Tetragonal Ba2FePbS6 from first principles

Ba2FePbS6 was derived from Ba2FePbO6 (P4/mmm) by replacing O by S.

Structure relaxed by PBEsol in the program VASP. Also run on that structure: mBEEF (VASP). Relaxed separately: r2SCAN (VASP).

Computing times, on virtual CPUs of a shared Intel Xeon server
Method | k-points | One run
PBEsol (VASP) | 7×7×4 | 2.7 min on 12 CPUs
r2SCAN (VASP) | 7×7×4 | 2.8 min on 16 CPUs
mBEEF (VASP) | 7×7×4 | 8 min on 4 CPUs
HSE06 (VASP) | 4×4×2 | 31 min on 16 CPUs
HSEsol (VASP) | 4×4×2 | 26 min on 16 CPUs
One run is the wall time to compute the 10-atom cell from scratch, at fixed geometry with those k-points, plus any analysis of its bands, orbitals and charges, which differs between methods.

A machine-learned potential finds that this structure, once disturbed, distorts and gains at least 162 meV per atom. The formation energy's elemental references include the S8 molecule. mBEEF is a meta-GGA that was fitted to molecules, solids and adsorption together. The density of states is a broadened average over interpolated bands, and can be 20% or more from the value at the Fermi level itself. The spins were started parallel, and another order may lie lower.

Method | Formation energy (eV/atom) | Spin moment per atom (μB) | Volume per atom (Å³) | Density of states at E_F (states/eV per atom)
PBEsol | −0.821 | 0.37 | 24.12 | 0.66
r2SCAN | −0.995 | 0.42 | 25.09 | 0.52
mBEEF | n/a | 0.40 | n/a | 0.50

It has no band gap in PBEsol, and the states at the Fermi level are mainly S p and Fe d. PBEsol+DMFT in the program w2dynamics has no result, as it moved more charge than its fixed density allows.

data_Ba2FePbS6
_symmetry_space_group_name_H-M 'P4/mmm'
_symmetry_Int_Tables_number 123
_cell_length_a 4.985
_cell_length_b 4.985
_cell_length_c 9.706
_cell_angle_alpha 90
_cell_angle_beta 90
_cell_angle_gamma 90
loop_
_atom_site_label
_atom_site_fract_x
_atom_site_fract_y
_atom_site_fract_z
S1 0 0.5 0.5
S2 0 0.5 0
S3 0.5 0.5 0.2779
Fe1 0.5 0.5 0.5
Ba1 0 0 0.2677
Pb1 0.5 0.5 0